Relaxed structures: Cs2CdCl4

In Cs2CdCl4, a fraction x of the Cl atoms was replaced by F. Every composition used one cell of 7 atoms with 4 of these sites, and the atoms and the lattice relaxed.

Cs2CdCl4 (I4/mmm), relaxed in PBE (VASP):
{"group": "I4/mmm", "cell": {"a": 5.384, "c": 17.112}, "sites": [["Cd", "2a", 0, 0, 0], ["Cl", "4c", 0, 0.5, 0], ["Cl", "4e", 0, 0, 0.153], ["Cs", "4e", 0, 0, 0.359]]}

Cs2CdF4 (I4/mmm), relaxed in PBE (VASP):
{"group": "I4/mmm", "cell": {"a": 4.583, "c": 14.882}, "sites": [["Cd", "2a", 0, 0, 0], ["Cs", "4e", 0, 0, 0.3536], ["F", "4c", 0, 0.5, 0], ["F", "4e", 0, 0, 0.1509]]}
